Relaxed structures: ZrTiNbN3

In ZrTiNbN3, one Ti atom in 5 was replaced by V or Mn. All runs used one cell of 30 atoms, in which the atoms and the lattice relaxed.

ZrTiNbN3 (I4mm), relaxed in PBEsol (Quantum ESPRESSO):
{"group": "I4mm", "cell": {"a": 3.109, "c": 13.165}, "sites": [["N", "2a", 0, 0, 0.1669], ["N", "2a", 0, 0, 0.5035], ["N", "2a", 0, 0, 0.8296], ["Nb", "2a", 0, 0, 0.3279], ["Ti", "2a", 0, 0, 0.6714], ["Zr", "2a", 0, 0, 0.0008]]}

V substituting for Ti in ZrTiNbN3 (I4mm), 1 in 5, relaxed in PBEsol (Quantum ESPRESSO):
{"group": "I4", "cell": {"a": 6.944, "c": 13.154}, "sites": [["N", "2a", 0, 0, 0.304], ["N", "2a", 0, 0, 0.6311], ["N", "2a", 0, 0, 0.9673], ["N", "8c", 0.0957, 0.305, 0.1296], ["N", "8c", 0.0987, 0.3009, 0.4665], ["N", "8c", 0.0997, 0.3004, 0.803], ["Nb", "2a", 0, 0, 0.1266], ["Nb", "8c", 0.1041, 0.294, 0.6268], ["Ti", "8c", 0.1106, 0.301, 0.9719], ["V", "2a", 0, 0, 0.473], ["Zr", "2a", 0, 0, 0.8039], ["Zr", "8c", 0.0999, 0.2991, 0.3008]]}

Mn substituting for Ti in ZrTiNbN3 (I4mm), 1 in 5, relaxed in PBEsol (Quantum ESPRESSO) (doubtful):
{"group": "I4", "cell": {"a": 6.942, "c": 13.126}, "sites": [["Mn", "2a", 0, 0, 0.4575], ["N", "2a", 0, 0, 0.298], ["N", "2a", 0, 0, 0.6228], ["N", "2a", 0, 0, 0.968], ["N", "8c", 0.0965, 0.3032, 0.1299], ["N", "8c", 0.097, 0.2965, 0.4682], ["N", "8c", 0.1, 0.3006, 0.8052], ["Nb", "2a", 0, 0, 0.1248], ["Nb", "8c", 0.1032, 0.2946, 0.6292], ["Ti", "8c", 0.117, 0.3001, 0.9722], ["Zr", "2a", 0, 0, 0.8048], ["Zr", "8c", 0.0992, 0.2993, 0.3013]]}
